Relaxed structures: TaNb3C2N2

One point defect at a time was put into TaNb3C2N2: Nb vacancy (next to 6 N); C interstitial; O interstitial. The perfect cell has 32 atoms. Its lattice was held, and the atoms relaxed.

TaNb3C2N2 (P-6m2), relaxed in PBEsol:
{"group": "P-6m2", "cell": {"a": 3.017, "c": 10.85}, "sites": [["C", "2i", "2/3", "1/3", 0.1264], ["N", "2i", "2/3", "1/3", 0.3775], ["Nb", "1d", "1/3", "2/3", 0.5], ["Nb", "2g", 0, 0, 0.2459], ["Ta", "1c", "1/3", "2/3", 0]]}

A neutral Nb vacancy (next to 6 N) in TaNb3C2N2 (P-6m2), 32-atom cell, relaxed in r2SCAN:
{"group": "P-6m2", "cell": {"a": 6.064, "c": 10.95}, "sites": [["C", "2i", "2/3", "1/3", 0.1283], ["C", "6n", 0.1652, 0.3303, 0.1266], ["N", "2i", "2/3", "1/3", 0.3807], ["N", "6n", 0.1753, 0.3507, 0.3756], ["Nb", "2h", "1/3", "2/3", 0.2438], ["Nb", "3k", 0.0165, 0.5083, 0.5], ["Nb", "6n", 0.3293, 0.1647, 0.2509], ["Ta", "1a", 0, 0, 0], ["Ta", "3j", 0.5015, 0.0031, 0]]}

A neutral Nb vacancy (next to 6 N) in TaNb3C2N2 (P-6m2), 32-atom cell, relaxed in PBEsol:
{"group": "P-6m2", "cell": {"a": 6.034, "c": 10.85}, "sites": [["C", "2i", "2/3", "1/3", 0.1291], ["C", "6n", 0.1651, 0.3302, 0.1269], ["N", "2i", "2/3", "1/3", 0.3804], ["N", "6n", 0.1745, 0.349, 0.3755], ["Nb", "2h", "1/3", "2/3", 0.2446], ["Nb", "3k", 0.0135, 0.5067, 0.5], ["Nb", "6n", 0.3294, 0.1647, 0.252], ["Ta", "1a", 0, 0, 0], ["Ta", "3j", 0.5015, 0.0031, 0]]}

A neutral C interstitial in TaNb3C2N2 (P-6m2), 32-atom cell, relaxed in r2SCAN:
{"group": "P3m1", "cell": {"a": 6.064, "c": 10.95}, "sites": [["C", "1a", 0, 0, 0.0943], ["C", "1b", "1/3", "2/3", 0.1182], ["C", "1b", "1/3", "2/3", 0.8606], ["C", "3d", 0.2979, 0.149, 0.1259], ["C", "3d", 0.3369, 0.1685, 0.8703], ["N", "1b", "1/3", "2/3", 0.3736], ["N", "1b", "1/3", "2/3", 0.6187], ["N", "3d", 0.3316, 0.1658, 0.6207], ["N", "3d", 0.3428, 0.1714, 0.3792], ["Nb", "1a", 0, 0, 0.2762], ["Nb", "1a", 0, 0, 0.7506], ["Nb", "1c", "2/3", "1/3", 0.5], ["Nb", "3d", 0.0064, 0.5032, 0.2423], ["Nb", "3d", 0.1679, 0.3358, 0.5002], ["Nb", "3d", 0.5028, 0.0056, 0.7478], ["Ta", "1c", "2/3", "1/3", 0.9951], ["Ta", "3d", 0.1751, 0.3502, 0.9846]]}

A neutral C interstitial in TaNb3C2N2 (P-6m2), 32-atom cell, relaxed in PBEsol:
{"group": "P3m1", "cell": {"a": 6.034, "c": 10.85}, "sites": [["C", "1a", 0, 0, 0.0948], ["C", "1b", "1/3", "2/3", 0.1185], ["C", "1b", "1/3", "2/3", 0.8599], ["C", "3d", 0.2978, 0.1489, 0.1263], ["C", "3d", 0.3374, 0.1687, 0.8699], ["N", "1b", "1/3", "2/3", 0.3733], ["N", "1b", "1/3", "2/3", 0.6184], ["N", "3d", 0.3309, 0.1654, 0.6205], ["N", "3d", 0.3446, 0.1723, 0.3794], ["Nb", "1a", 0, 0, 0.2779], ["Nb", "1a", 0, 0, 0.7498], ["Nb", "1c", "2/3", "1/3", 0.5007], ["Nb", "3d", 0.0056, 0.5028, 0.2428], ["Nb", "3d", 0.168, 0.336, 0.5], ["Nb", "3d", 0.5024, 0.0047, 0.7469], ["Ta", "1c", "2/3", "1/3", 0.9964], ["Ta", "3d", 0.1748, 0.3495, 0.9843]]}

A neutral O interstitial in TaNb3C2N2 (P-6m2), 32-atom cell, relaxed in r2SCAN:
{"group": "P3m1", "cell": {"a": 6.064, "c": 10.95}, "sites": [["C", "1c", "2/3", "1/3", 0.1175], ["C", "1c", "2/3", "1/3", 0.8731], ["C", "3d", 0.1663, 0.3326, 0.8725], ["C", "3d", 0.1679, 0.3359, 0.1238], ["N", "1c", "2/3", "1/3", 0.3765], ["N", "1c", "2/3", "1/3", 0.625], ["N", "3d", 0.1629, 0.3259, 0.6239], ["N", "3d", 0.1876, 0.3751, 0.3879], ["Nb", "1a", 0, 0, 0.4936], ["Nb", "1b", "1/3", "2/3", 0.2448], ["Nb", "1b", "1/3", "2/3", 0.7552], ["Nb", "3d", 0.0049, 0.5024, 0.5054], ["Nb", "3d", 0.3343, 0.1672, 0.7551], ["Nb", "3d", 0.3538, 0.1769, 0.2438], ["O", "1a", 0, 0, 0.2986], ["Ta", "1a", 0, 0, 0.9999], ["Ta", "3d", 0.0023, 0.5011, 0.9968]]}

A neutral O interstitial in TaNb3C2N2 (P-6m2), 32-atom cell, relaxed in PBEsol:
{"group": "P3m1", "cell": {"a": 6.034, "c": 10.85}, "sites": [["C", "1c", "2/3", "1/3", 0.1178], ["C", "1c", "2/3", "1/3", 0.8728], ["C", "3d", 0.1664, 0.3328, 0.8723], ["C", "3d", 0.1675, 0.335, 0.1245], ["N", "1c", "2/3", "1/3", 0.3777], ["N", "1c", "2/3", "1/3", 0.625], ["N", "3d", 0.1627, 0.3254, 0.6235], ["N", "3d", 0.1876, 0.3752, 0.3873], ["Nb", "1a", 0, 0, 0.4941], ["Nb", "1b", "1/3", "2/3", 0.2448], ["Nb", "1b", "1/3", "2/3", 0.7537], ["Nb", "3d", 0.0035, 0.5018, 0.5054], ["Nb", "3d", 0.3342, 0.1671, 0.7544], ["Nb", "3d", 0.3535, 0.1768, 0.2442], ["O", "1a", 0, 0, 0.3005], ["Ta", "1a", 0, 0, 0.9998], ["Ta", "3d", 0.002, 0.501, 0.9971]]}
